Relaxed structures: MgPt2In

The outermost plane of In on both faces of a (100) film of MgPt2In was replaced by Al, Cd or Sn. The film has 16 atoms in its cell. They relaxed, at the in-plane lattice that an earlier step gave it.

A (100) film of MgPt2In, about 8 Å thick ({110} on the underlying tetragonal axes), relaxed in PBEsol (our DFT code):
16
Lattice="4.1551 0 0 0 7.5397 0 0 0 19.2327" pbc="T T F"
In 2.078 0 6.149
Mg 2.078 3.77 6.354
Pt 0 1.704 6.679
Pt 0 5.835 6.679
In 0 3.77 8.493
Mg 0 0 8.645
Pt 2.078 1.888 8.6
Pt 2.078 5.651 8.6
Pt 0 1.882 10.632
Mg 2.078 3.77 10.588
Pt 0 5.658 10.632
In 2.078 0 10.74
Pt 2.078 2.066 12.553
Pt 2.078 5.474 12.553
Mg 0 0 12.879
In 0 3.77 13.083

A (100) film of MgPt2In, about 8 Å thick ({110} on the underlying tetragonal axes), relaxed in r2SCAN (VASP):
16
Lattice="4.1551 0 0 0 7.5397 0 0 0 19.2327" pbc="T T F"
In 2.078 0 6.069
Mg 2.078 3.77 6.347
Pt 0 1.696 6.644
Pt 0 5.844 6.644
In 0 3.77 8.479
Mg 0 0 8.626
Pt 2.078 1.892 8.592
Pt 2.078 5.648 8.592
Pt 0 1.878 10.64
Mg 2.078 3.77 10.606
Pt 0 5.661 10.64
In 2.078 0 10.754
Pt 2.078 2.074 12.589
Pt 2.078 5.466 12.589
Mg 0 0 12.886
In 0 3.77 13.163

A (100) film of MgPt2In, about 8 Å thick ({110} on the underlying tetragonal axes), with Al for the outermost In, relaxed in PBEsol (our DFT code):
16
Lattice="4.1551 0 0 0 7.5397 0 0 0 19.9342" pbc="T T F"
Mg 2.078 3.77 6.707
Al 2.078 0 6.882
Pt 0 1.503 7.031
Pt 0 6.036 7.031
In 0 3.77 8.731
Pt 2.078 1.838 8.934
Pt 2.078 5.702 8.934
Mg 0 0 9.126
Mg 2.078 3.77 10.808
Pt 0 1.932 11
Pt 0 5.607 11
In 2.078 0 11.203
Pt 2.078 2.266 12.903
Pt 2.078 5.273 12.903
Al 0 3.77 13.053
Mg 0 0 13.227

A (100) film of MgPt2In, about 8 Å thick ({110} on the underlying tetragonal axes), with Al for the outermost In, relaxed in r2SCAN (VASP):
16
Lattice="4.1551 0 0 0 7.5397 0 0 0 19.9342" pbc="T T F"
Mg 2.078 3.77 6.702
Al 2.078 0 6.85
Pt 0 1.495 6.994
Pt 0 6.045 6.994
In 0 3.77 8.722
Pt 2.078 1.843 8.922
Pt 2.078 5.696 8.922
Mg 0 0 9.103
Mg 2.078 3.77 10.831
Pt 0 1.926 11.012
Pt 0 5.613 11.012
In 2.078 0 11.213
Pt 2.078 2.275 12.94
Pt 2.078 5.265 12.94
Al 0 3.77 13.085
Mg 0 0 13.232

A (100) film of MgPt2In, about 8 Å thick ({110} on the underlying tetragonal axes), with Cd for the outermost In, relaxed in PBEsol (our DFT code):
16
Lattice="4.1551 0 0 0 7.5397 0 0 0 19.9342" pbc="T T F"
Cd 2.078 0 6.552
Mg 2.078 3.77 6.711
Pt 0 1.819 7.059
Pt 0 5.72 7.059
Mg 0 0 8.931
Pt 2.078 1.89 8.931
In 0 3.77 8.929
Pt 2.078 5.65 8.931
In 2.078 0 11.006
Pt 0 1.88 11.004
Mg 2.078 3.77 11.003
Pt 0 5.66 11.004
Pt 2.078 1.95 12.875
Pt 2.078 5.589 12.875
Mg 0 0 13.223
Cd 0 3.77 13.382

A (100) film of MgPt2In, about 8 Å thick ({110} on the underlying tetragonal axes), with Cd for the outermost In, relaxed in r2SCAN (VASP):
16
Lattice="4.1551 0 0 0 7.5397 0 0 0 19.9342" pbc="T T F"
Cd 2.078 0 6.451
Mg 2.078 3.77 6.696
Pt 0 1.826 7.023
Pt 0 5.714 7.023
Mg 0 0 8.905
Pt 2.078 1.889 8.922
In 0 3.77 8.922
Pt 2.078 5.651 8.922
In 2.078 0 11.012
Pt 0 1.881 11.012
Mg 2.078 3.77 11.029
Pt 0 5.658 11.012
Pt 2.078 1.944 12.911
Pt 2.078 5.596 12.911
Mg 0 0 13.238
Cd 0 3.77 13.483

A (100) film of MgPt2In, about 8 Å thick ({110} on the underlying tetragonal axes), with Sn for the outermost In, relaxed in PBEsol (our DFT code):
16
Lattice="4.1551 0 0 0 7.5397 0 0 0 19.9342" pbc="T T F"
Sn 2.078 0 6.573
Mg 2.078 3.77 6.675
Pt 0 1.658 7.019
Pt 0 5.882 7.019
In 0 3.77 8.8
Pt 2.078 1.845 8.94
Pt 2.078 5.694 8.94
Mg 0 0 9.049
Mg 2.078 3.77 10.885
Pt 0 1.924 10.994
Pt 0 5.615 10.994
In 2.078 0 11.134
Pt 2.078 2.112 12.916
Pt 2.078 5.428 12.916
Mg 0 0 13.259
Sn 0 3.77 13.361

A (100) film of MgPt2In, about 8 Å thick ({110} on the underlying tetragonal axes), with Sn for the outermost In, relaxed in r2SCAN (VASP):
16
Lattice="4.1551 0 0 0 7.5397 0 0 0 19.9342" pbc="T T F"
Sn 2.078 0 6.522
Mg 2.078 3.77 6.664
Pt 0 1.658 6.988
Pt 0 5.882 6.988
In 0 3.77 8.791
Pt 2.078 1.846 8.932
Pt 2.078 5.694 8.932
Mg 0 0 9.03
Mg 2.078 3.77 10.904
Pt 0 1.924 11.002
Pt 0 5.616 11.002
In 2.078 0 11.143
Pt 2.078 2.112 12.947
Pt 2.078 5.428 12.947
Mg 0 0 13.27
Sn 0 3.77 13.412
